Mo2RuIr5Al4 (I4/mmm)

Mo2RuIr5Al4 was derived from MoIr3Al2 (P4/mmm) by replacing 16.7% of the Ir by Ru in an ordered pattern.

We optimised the atoms and lattice with plane-wave r2SCAN, keeping the symmetry. For comparison we relaxed it with the hybrid HSE06, PBEsol and the machine-learned potential PET-OMAD-S.

Computing times, on virtual CPUs of a shared AMD EPYC server
Method | k-points | One run
r2SCAN | 8×8×8 | 90 s on 1 CPU
PBEsol | 8×8×8 | 57 s on 1 CPU
HSE06 | 8×8×8 | 52 s on 16 CPUs
PET-OMAD-S | n/a | under 1 s on 1 CPU
PBEsol+DMFT (w2dynamics) | 8×8×8 | not given
One run is the wall time to compute the 12-atom cell from scratch, at fixed geometry with those k-points, plus any analysis of its bands, orbitals and charges, which differs between methods. DMFT's k-points and times are for primitive cells, which can have fewer atoms, and one run covers its bands and all the iterations of its loop.

HSE06 tends to make a metal's bands too wide and its moments too large, so a GGA is often nearer to measurement. The density of states is a broadened average over interpolated bands, and can be 20% or more from the value at the Fermi level itself.

Tetragonal, I4/mmm (No. 139), with a = 4.084 Å, c = 19.848 Å
Al 8g (0, 1/2, 0.0764)
Mo 4d (0, 1/2, 1/4)
Ru 2b (0, 0, 1/2)
Ir 2a (0, 0, 0), 4e (0, 0, 0.3436), 4e (0, 0, 0.1566)

Property | r2SCAN | HSE06 | PBEsol | PET-OMAD-S
Formation energy (eV/atom) | −0.753 | −0.846 | −0.677 | −0.654
Volume per atom (Å³) | 13.80 | 13.62 | 13.69 | 13.69
Bulk modulus (GPa) | n/a | n/a | 272 | 255
Density of states within 0.4 eV of E_F (states/eV per atom) | 0.29 | 0.21 | 0.32 | n/a
Shear modulus (GPa) | n/a | n/a | 156 | 139
Debye temperature from elasticity (K) | n/a | n/a | 466 | 440

It has no band gap in r2SCAN, and the states at the Fermi level are mainly Ir d and Mo d. It has none in HSE06 either. Dynamical mean-field theory (PBEsol+DMFT in w2dynamics; U = 3.2 eV and J = 0.53 eV on Mo d; U = 4.7 eV and J = 0.62 eV on Ru d) describes the paramagnet at 600 K. Such results depend on U and J. The paramagnet is a Fermi liquid. It has a mass enhancement of 1.1 and no large unscreened d moment.

At 0 K, r2SCAN finds no imaginary vibration at the zone centre.